Relaxed structures: InAlSb2

One point defect at a time was put into InAlSb2: In-on-Al antisite; Sb-on-Al antisite; In vacancy. The perfect cell has 32 atoms. Its lattice was held, and the atoms relaxed.

A neutral In-on-Al antisite in InAlSb2 (Pmn21), 32-atom cell, relaxed in PBEsol (VASP):
32
Lattice="7.7322 7.3507 0 -7.7322 7.3507 0 0 -7.3507 8.9471" pbc="T T T"
Sb 0.732 13.739 0
In -0.67 -0.056 2.237
Sb -0.732 2.748 2.237
Al -3.249 3.597 2.237
In 4.467 3.594 2.237
Sb -3.334 6.29 2.237
Sb 4.398 6.402 2.237
In -0.67 7.22 2.237
Sb -0.638 10.019 2.237
Sb 0.732 -0.962 4.474
Al 3.247 -0.123 4.49
Sb -4.38 2.627 4.475
In -7.023 3.585 4.486
In 0.664 3.583 4.501
Sb 0.756 6.386 4.484
Al 3.252 7.295 4.489
Sb 3.272 2.554 4.563
Sb -0.76 -4.638 6.69
Sb -3.329 -1.077 6.698
Sb 4.403 -1.077 6.723
In -0.689 -0.092 6.715
Sb -0.76 2.713 6.73
Al -3.258 3.589 6.708
Al 4.474 3.589 6.713
In -0.689 7.259 6.706
In 0.664 -3.768 8.919
Sb 0.756 -0.965 8.937
Al -4.485 -0.123 8.931
Al 3.252 -0.055 8.932
Sb -4.46 2.554 8.857
Sb 3.352 2.627 8.946
In 0.709 3.585 8.934

A neutral Sb-on-Al antisite in InAlSb2 (Pmn21), 32-atom cell, relaxed in PBEsol (VASP):
32
Lattice="7.7322 7.3507 0 -7.7322 7.3507 0 0 -7.3507 8.9471" pbc="T T T"
Sb 3.332 10.002 0.017
In -0.602 0.006 2.237
Sb -0.712 2.796 2.237
Al -3.249 3.596 2.237
Sb 4.374 3.571 2.237
Sb -3.34 6.291 2.237
Sb 4.462 6.532 2.237
In -0.671 7.176 2.237
Sb -0.636 9.982 2.237
Sb 0.732 -0.969 4.477
Al 3.251 -0.178 4.523
Sb -4.401 2.652 4.457
In -7.052 3.588 4.5
In 0.672 3.603 4.514
Sb 0.78 6.402 4.489
Al 3.271 7.326 4.491
Sb 3.214 2.465 4.729
Sb -0.771 -4.643 6.705
Sb -3.308 -1.09 6.675
Sb 4.424 -1.09 6.746
In -0.677 -0.089 6.714
Sb -0.771 2.708 6.716
Al -3.256 3.59 6.665
In -0.677 7.262 6.706
Al 4.476 3.59 6.755
Sb -4.518 2.465 8.691
In 0.672 -3.747 8.907
Sb 0.78 -0.949 8.932
Al -4.481 -0.178 8.898
Al 3.271 -0.025 8.93
In 0.68 3.588 8.92
Sb 0.732 6.382 8.944

A neutral In vacancy in InAlSb2 (Pmn21), 32-atom cell, spin-polarized, relaxed in PBEsol (VASP):
31
Lattice="7.7322 7.3507 0 -7.7322 7.3507 0 0 -7.3507 8.9471" pbc="T T T"
Al 3.331 7.257 0.047
Sb -4.42 9.956 0.019
Sb 3.318 9.974 0.023
In 0.682 11.098 0.039
In 0.609 3.53 0.146
Al -4.55 7.246 0.061
Sb -7.184 6.568 0.432
Sb -0.738 2.142 2.237
Al -3.107 3.502 2.237
Al 4.458 3.664 2.237
Sb -3.29 6.219 2.237
Sb 4.696 6.367 2.237
In -0.656 7.273 2.237
Sb -0.766 10.068 2.237
Sb 0.549 -0.783 4.041
In 0.609 3.53 4.328
Al 3.182 -0.104 4.413
In -7.05 3.747 4.435
Al 3.331 7.257 4.426
Sb -4.414 2.624 4.451
Sb 3.312 2.606 4.455
Sb 0.789 6.357 4.496
In -0.647 -0.089 6.6
Sb -0.719 -4.602 6.702
Sb -3.355 -1.058 6.736
Sb 4.377 -1.058 6.685
Sb -0.719 2.749 6.718
Al -3.271 3.577 6.707
Al 4.462 3.577 6.713
In -0.647 7.262 6.821
Sb 0.789 -0.994 8.925
